Relaxed structures: GaSc2Al3N6

The amount of C in GaSc2Al3N6 was varied, by putting it in place of one N atom (site 3 of 6) in cells of 48, 24 and 12 atoms. In each cell the atoms and the lattice relaxed.

GaSc2Al3N6 (Amm2), relaxed in SCAN (GPAW):
{"group": "Amm2", "cell": {"a": 4.293, "b": 4.3, "c": 12.469}, "sites": [["Al", "2a", 0, 0, 0.6678], ["Al", "2a", 0, 0, 0.9991], ["Al", "2b", 0.5, 0, 0.8329], ["Ga", "2b", 0.5, 0, 0.5009], ["N", "2a", 0, 0, 0.1585], ["N", "2a", 0, 0, 0.5103], ["N", "2a", 0, 0, 0.8334], ["N", "2b", 0.5, 0, 0.3364], ["N", "2b", 0.5, 0, 0.6723], ["N", "2b", 0.5, 0, 0.9895], ["Sc", "2a", 0, 0, 0.3366], ["Sc", "2b", 0.5, 0, 0.1623]]}

GaSc2Al3N6 (Amm2), relaxed in PBE (CP2K):
{"group": "Amm2", "cell": {"a": 4.33, "b": 4.34, "c": 12.542}, "sites": [["Al", "2a", 0, 0, 0.6682], ["Al", "2a", 0, 0, 0.9991], ["Al", "2b", 0.5, 0, 0.8326], ["Ga", "2b", 0.5, 0, 0.5004], ["N", "2a", 0, 0, 0.1586], ["N", "2a", 0, 0, 0.5105], ["N", "2a", 0, 0, 0.8336], ["N", "2b", 0.5, 0, 0.3362], ["N", "2b", 0.5, 0, 0.6728], ["N", "2b", 0.5, 0, 0.9893], ["Sc", "2a", 0, 0, 0.3365], ["Sc", "2b", 0.5, 0, 0.1622]]}

C substituting for N (site 3 of 6) in GaSc2Al3N6 (Amm2), 4.17% C, spin-polarized, relaxed in PBEsol (VASP):
48
Lattice="4.3012 2.1518 -6.258 4.3012 -2.1518 6.258 0 -6.4429 -6.2537" pbc="T T T"
Al 4.301 -4.292 -12.501
N 4.303 -4.293 -10.428
Al 4.309 -4.296 -8.361
N 4.311 -2.148 -8.26
N 4.33 -4.311 -6.385
N 4.336 0.022 -6.385
Ga 2.151 -4.254 -6.263
Ga 6.452 -4.296 -6.261
Al 4.301 -6.444 -6.243
Al 4.297 -2.145 -6.249
N 6.452 -6.47 -6.129
N 2.151 -6.419 -6.126
C 2.151 -2.143 -6.115
N 6.452 -2.143 -6.127
Al 6.452 -6.45 -4.17
Al 2.151 -6.438 -4.164
N 4.3 -6.445 -4.17
N 2.151 -4.315 -4.197
Sc 4.304 -4.297 -4.213
N 6.452 -4.311 -4.218
Al 6.452 -2.147 -4.163
Sc 4.305 0.003 -4.213
Al 2.151 -2.154 -4.122
N 4.342 -2.147 -4.149
N 6.452 -6.45 -2.167
N 2.151 -6.447 -2.153
N 2.151 -2.145 -2.159
N 6.452 -2.145 -2.159
Al 4.293 -6.448 -2.103
Al 4.305 -2.143 -2.101
Sc 2.151 -4.299 -2.023
N 4.291 -4.299 -2.002
Sc 6.452 -4.298 -2.041
Sc 2.151 0.008 -2.02
N 4.302 0.002 -1.992
Sc 6.452 -0.002 -2.025
N 4.272 -6.463 -0.127
N 4.266 -2.13 -0.127
Al 4.305 -4.297 0.009
Ga 6.452 -2.186 -0.009
Ga 2.151 -2.147 0.002
Sc 4.299 -6.449 2.045
Sc 4.297 -2.149 2.045
N 4.26 -4.298 2.109
N 2.151 -2.13 2.051
N 6.452 -2.129 2.059
Al 4.297 -4.295 4.157
N 4.301 -2.149 4.266

C substituting for N (site 3 of 6) in GaSc2Al3N6 (Amm2), 8.33% C, spin-polarized, relaxed in PBEsol (VASP):
24
Lattice="4.3079 4.2925 -0.0013 -4.3079 4.2925 -0.0013 0 -2.1481 6.2887" pbc="T T T"
Al 0.013 4.293 0.002
Al 4.295 4.293 0.002
C -2.154 4.294 0.14
N 2.154 4.291 0.123
N -0.038 0 2.114
N -2.154 2.137 2.059
Sc 0.003 2.146 2.056
N 2.154 2.16 2.066
Al -2.154 4.294 2.14
N 0.038 4.292 2.112
Al 2.154 4.285 2.099
Sc -0.003 6.438 2.055
N -2.154 4.296 4.099
N 2.154 4.286 4.122
Al -0.011 -0.001 4.171
Sc -2.154 2.143 4.231
Al 0.011 4.292 4.17
N 0.009 2.144 4.274
Sc 2.154 2.145 4.252
N -0.009 6.436 4.273
N 0.006 -0.003 6.158
N -0.006 4.29 6.156
Ga -2.154 0.03 6.28
Ga -2.154 4.26 6.281

C substituting for N (site 3 of 6) in GaSc2Al3N6 (Amm2), 16.7% C, relaxed in PBEsol (VASP):
12
Lattice="-4.3216 0 0 0 4.2761 0 0 -2.1381 -6.355" pbc="T T T"
C -2.161 2.138 -6.22
N -2.161 0 -4.264
Sc 0 0 -4.273
Al -2.161 2.138 -4.2
N 0 2.138 -4.182
N -2.161 2.138 -2.206
Sc -2.161 0 -2.075
N 0 0 -2.053
Al 0 2.138 -2.142
N 0 2.138 -0.132
Al 0 0 -0.014
Ga -2.161 2.138 -0.014

C substituting for N (site 3 of 6) in GaSc2Al3N6 (Amm2), 16.7% C, relaxed in SCAN (GPAW):
12
Lattice="-4.3224 0 0 0 4.2848 0 0 -2.1424 -6.3581" pbc="T T T"
C -2.161 2.142 -6.219
N -2.161 0 -4.266
Sc 0 0 -4.277
Al -2.161 2.142 -4.205
N 0 2.142 -4.176
N -2.161 2.142 -2.206
Sc -2.161 0 -2.077
Al 0 2.142 -2.142
N 0 0 -2.048
N 0 2.142 -0.135
Al 0 0 -0.02
Ga -2.161 2.142 -0.021

C substituting for N (site 3 of 6) in GaSc2Al3N6 (Amm2), 16.7% C, relaxed in PBE (CP2K):
12
Lattice="-4.3574 0 0 0 4.3094 0 0 -2.1547 -6.4044" pbc="T T T"
C -2.179 2.155 -6.264
N -2.179 0 -4.292
Sc 0 0 -4.302
Al -2.179 2.155 -4.238
N 0 2.155 -4.213
N -2.179 2.155 -2.233
Al 0 2.155 -2.161
Sc -2.179 0 -2.088
N 0 0 -2.065
N 0 2.155 -0.136
Al 0 0 -0.019
Ga -2.179 2.155 -0.012
